Relaxed structures: Co5Ni2Al7

One point defect at a time was put into Co5Ni2Al7: Al-on-Co antisite (site 1 of 3); Ni vacancy. The perfect cell has 28 atoms. Its lattice was held, and the atoms relaxed.

Co5Ni2Al7 (P-1), spin-polarized, relaxed in r2SCAN:
{"group": "P-1", "cell": {"a": 4.027, "b": 6.364, "c": 6.977, "alpha": 79.51, "beta": 73.23, "gamma": 71.56}, "sites": [["Al", "1h", 0.5, 0.5, 0.5], ["Al", "2i", 0.0728, 0.6442, 0.2099], ["Al", "2i", 0.212, 0.9294, 0.6467], ["Al", "2i", 0.3593, 0.2136, 0.0678], ["Co", "1a", 0, 0, 0], ["Co", "2i", 0.2864, 0.5723, 0.8552], ["Co", "2i", 0.4273, 0.8563, 0.2887], ["Ni", "2i", 0.1432, 0.2852, 0.4282]]}

Co5Ni2Al7 (started in P-1), spin-polarized, relaxed in PBEsol (doubtful: it relaxed to a cell whose proportions differ from the given one's by over 8%):
{"group": "C2/m", "cell": {"a": 12.184, "b": 3.979, "c": 8.468, "beta": 128.93}, "sites": [["Al", "2d", 0, 0.5, 0.5], ["Al", "4i", 0.0732, 0, 0.7884], ["Al", "4i", 0.1412, 0.5, 0.0695], ["Al", "4i", 0.212, 0, 0.355], ["Co", "2a", 0, 0, 0], ["Co", "4i", 0.0689, 0.5, 0.2862], ["Co", "4i", 0.2146, 0.5, 0.8558], ["Ni", "4i", 0.1458, 0, 0.5727]]}

A neutral Al-on-Co antisite (site 1 of 3) in Co5Ni2Al7 (P-1), 28-atom cell, spin-polarized, relaxed in r2SCAN (doubtful: the result may have an error that comes from the set-up or the analysis):
28
Lattice="-6.0369 2.0133 0.0017 -0.6689 2.0133 -6.6461 0 -8.0533 0" pbc="T T T"
Co -0.683 -6.004 -6.615
Co -0.68 -2.058 -6.578
Al -5.288 -2.03 -6.254
Al -5.384 2.02 -6.196
Co -3.958 -4.028 -5.664
Co -4.058 -0.004 -5.69
Al -2.73 -1.925 -5.253
Al -2.732 1.92 -5.283
Al -1.356 -4.03 -4.792
Co -1.344 0.001 -4.72
Al -5.984 -4.106 -4.286
Al -5.994 0.082 -4.256
Ni -4.743 -2.007 -3.805
Ni -4.659 2.013 -3.778
Al -3.421 -4.001 -3.263
Al -3.344 -0.015 -3.308
Ni -2.009 -6.012 -2.91
Ni -1.987 -2.029 -2.846
Al -0.628 -4.014 -2.266
Al -0.669 -0.006 -2.338
Co -5.383 -4.029 -1.909
Co -5.352 0.006 -1.909
Al -4.031 -6.048 -1.386
Al -4.033 -2.006 -1.394
Co -2.662 -4.02 -0.978
Co -2.696 -0.01 -0.958
Al -1.38 -6.05 -0.582
Al -1.325 -2.011 -0.453

A neutral Al-on-Co antisite (site 1 of 3) in Co5Ni2Al7 (P-1), 28-atom cell, spin-polarized, relaxed in PBEsol (doubtful: it relaxed to a cell whose proportions differ from the given one's by over 8%):
28
Lattice="-6.0921 1.9896 -0.0433 -0.7245 1.9896 -6.5924 0 -7.9584 0" pbc="T T T"
Co -0.752 -5.935 -6.559
Co -0.74 -2.031 -6.529
Al -5.372 -2.012 -6.23
Al -5.484 2 -6.166
Co -4.036 -3.983 -5.653
Co -4.153 -0.004 -5.68
Al -2.81 -1.906 -5.22
Al -2.817 1.899 -5.243
Al -1.401 -3.989 -4.767
Co -1.423 0.002 -4.712
Al -6.065 -4.066 -4.276
Al -6.086 0.089 -4.253
Ni -4.846 -1.983 -3.823
Ni -4.742 1.986 -3.766
Al -3.478 -3.951 -3.267
Al -3.398 -0.016 -3.301
Ni -2.027 -5.945 -2.909
Ni -2.008 -1.994 -2.832
Al -0.638 -3.967 -2.263
Al -0.691 -0.002 -2.332
Co -5.418 -3.989 -1.901
Co -5.386 0.012 -1.914
Al -4.064 -5.975 -1.407
Al -4.075 -1.983 -1.427
Co -2.682 -3.967 -0.995
Co -2.731 -0.013 -0.953
Al -1.402 -5.978 -0.6
Al -1.34 -1.986 -0.471

A neutral Ni vacancy in Co5Ni2Al7 (P-1), 28-atom cell, spin-polarized, relaxed in r2SCAN (doubtful):
27
Lattice="-6.0369 2.0133 0.0017 -0.6689 2.0133 -6.6461 0 -8.0533 0" pbc="T T T"
Co -6.698 -4.019 -6.614
Al -5.379 2.006 -6.183
Al -5.348 -2.012 -6.115
Co -4.031 -4.074 -5.716
Co -4.018 0.039 -5.736
Al -2.676 2.002 -5.25
Al -2.732 -2.004 -5.231
Co -1.426 -4.014 -4.74
Co -1.339 -0.006 -4.718
Al -6.004 -3.954 -4.262
Al -5.989 -0.074 -4.278
Ni -4.696 2.006 -3.79
Al -3.396 -0.069 -3.355
Al -3.415 -3.956 -3.335
Ni -2.015 -6.029 -2.854
Ni -1.934 -2.018 -2.836
Al -0.59 -4.026 -2.394
Al -0.659 0.002 -2.343
Co -5.377 -4.062 -1.864
Co -5.351 0.038 -1.875
Al -4.045 -2.018 -1.457
Al -4.023 -6.031 -1.396
Co -2.677 -4.017 -0.974
Co -2.683 -0.007 -0.994
Al -1.343 -6.034 -0.458
Al -1.322 -2.019 -0.451
Co -6.027 -2.022 0.001

A neutral Ni vacancy in Co5Ni2Al7 (P-1), 28-atom cell, spin-polarized, relaxed in PBEsol (doubtful: it relaxed to a cell whose proportions differ from the given one's by over 8%):
27
Lattice="-6.0921 1.9896 -0.0433 -0.7245 1.9896 -6.5924 0 -7.9584 0" pbc="T T T"
Co -0.719 -5.958 -6.55
Co -6.814 -0.011 -6.626
Al -5.483 1.987 -6.162
Al -5.437 -1.99 -6.084
Co -4.107 -4.022 -5.705
Co -4.101 0.038 -5.724
Al -2.808 -1.986 -5.203
Al -2.746 1.984 -5.219
Co -1.477 -3.967 -4.704
Co -1.422 -0.012 -4.69
Al -6.089 -3.913 -4.258
Al -6.076 -0.069 -4.279
Ni -4.796 1.99 -3.807
Al -3.462 -0.057 -3.352
Al -3.476 -3.92 -3.336
Ni -2.033 -5.956 -2.843
Ni -1.972 -2.003 -2.827
Al -0.59 -3.987 -2.383
Al -0.679 0.012 -2.336
Co -5.403 -4.016 -1.863
Co -5.412 0.042 -1.893
Al -4.095 -1.992 -1.482
Al -4.06 -5.964 -1.424
Co -2.699 -3.969 -0.991
Co -2.714 -0.01 -1.015
Al -1.352 -5.968 -0.47
Al -1.337 -1.99 -0.461
